Tetragonal TaIrNiAl from first principles

TaIrNiAl was modelled from TaRuNiAl (P4mm; itself made from RuAl by substitution) by replacing Ru by Ir.

PBEsol: plane-wave DFT, gave the structure
SevenNet-0: machine-learned potential, relaxed for itself

Computing times, on virtual CPUs of a shared Intel Xeon (Granite Rapids) server
Method | k-points | One run
PBEsol | 12×12×6 | 45 s on 1 CPU
r2SCAN | 12×12×6 | 70 s on 1 CPU
SevenNet-0 | n/a | under 1 s on 1 CPU
One run is the wall time to compute the 4-atom cell from scratch, at fixed geometry with those k-points, plus any analysis of its bands, orbitals and charges, which differs between methods.

The properties listed below are for a state with no moment on Ni. The plasma energy is the unscreened one, from the bands' slopes on the Fermi surface, which was sampled on a fine grid of its own, and not on the k-mesh. It is not the plasmon's energy, which is shifted by transitions between bands. Among metals that have been measured, Drude fits to optical data mostly come within 10% of such values for simple and noble metals. They are up to about 40% lower for transition metals and their compounds, and lower still for strongly correlated ones. The mean over directions is a root mean square. Spin-orbit coupling can matter with Ir and Ta: in tests on metals with 5d elements, it lowered the plasma energy by 5% typically and 17% at most. The product ρλ of resistivity and mean free path follows from the Fermi surface alone, which was sampled on a fine grid of its own, and not on the k-mesh. It assumes one mean free path λ for all electrons, and gives neither ρ nor λ by itself. The smaller it is, the less resistivity a thin film's or wire's surfaces add. As a guide to real films it is rough: among metals that have been measured, fits to resistivity against thickness match it for some, and are larger for most, at times tenfold. The mean over directions is a harmonic one, and can be far from the value in any one direction: here the values in the basal plane and along c differ by a factor of up to 1.8. Spin-orbit coupling can matter with Ir and Ta: in tests on W and Pt, it raised ρλ by 10 to 25%.

The crystal is tetragonal (P4mm). Its primitive cell in JSON:
{"lattice_angstrom": [[2.8536, 0.0, 0.0], [0.0, 2.8536, 0.0], [0.0, 0.0, 6.7251]], "species": ["Al", "Ni", "Ir", "Ta"], "fractional": [[0.0, 0.0, 0.9888], [0.5, 0.5, 0.7764], [0.5, 0.5, 0.2265], [0.0, 0.0, 0.5082]]}

Property | PBEsol | SevenNet-0
Formation energy (eV/atom) | −0.618 | −0.637
Volume per atom (Å³) | 13.69 | 14.10
Drude plasma energy (mean over directions), in eV | 5.34 | n/a
Resistivity times mean free path, ρλ (mean over directions), in 10⁻¹⁶ Ω m² | 9.43 | n/a

It has no band gap in PBEsol, and the states at the Fermi level are mainly Ta d and Ni d.

At 0 K, r2SCAN in a DFT program finds no imaginary vibration at the zone centre.